Crystal record: Li2GaBC2 (P-6m2)

The starting structure is that of LiBC (P6_3/mmc), with 1/2 of the B replaced by Ga in one ordered arrangement.

The geometry is from PBEsol (VASP, 520 eV cutoff) under symmetry constraints. Values from the machine-learned potential SevenNet-0 follow a separate relaxation.

Computing times, on virtual CPUs of a shared server
Method | k-points | One run
PBEsol (VASP) | 15×15×6 | 72 s on 1 CPU
SevenNet-0 | n/a | under 1 s on 1 CPU
One run is the wall time to compute the 6-atom cell from scratch, at fixed geometry with those k-points, plus any analysis of its bands, orbitals and charges, which differs between methods.

A machine-learned potential finds that this structure, once disturbed, distorts and gains at least 213 meV per atom. The density of states is a broadened average over interpolated bands, and can be 20% or more from the value at the Fermi level itself. The formation energy's elemental references include diamond-cubic C.

{"space_group": "P-6m2 (No. 187)", "abc_angstrom": [3.11, 3.11, 7.25], "angles": [90, 90, 120], "sites": [["Li", "2i", 0.6667, 0.3333, 0.2261], ["B", "1a", 0, 0, 0], ["C", "1b", 0, 0, 0.5], ["C", "1c", 0.3333, 0.6667, 0], ["Ga", "1d", 0.3333, 0.6667, 0.5]]}

At 0 K, SevenNet-0 finds it unstable against strain. In PBEsol it is unstable against its elements.

Method | Formation energy (eV/atom) | Volume per atom (Å³) | Density of states at E_F (states/eV per atom)
PBEsol | 0.266 | 10.12 | 0.11
SevenNet-0 | 0.296 | 9.69 | n/a

It has no band gap in PBEsol, and the states at the Fermi level are mainly C p and Ga p. In GPAW, PBEsol gives a formation energy of 0.394 eV/atom.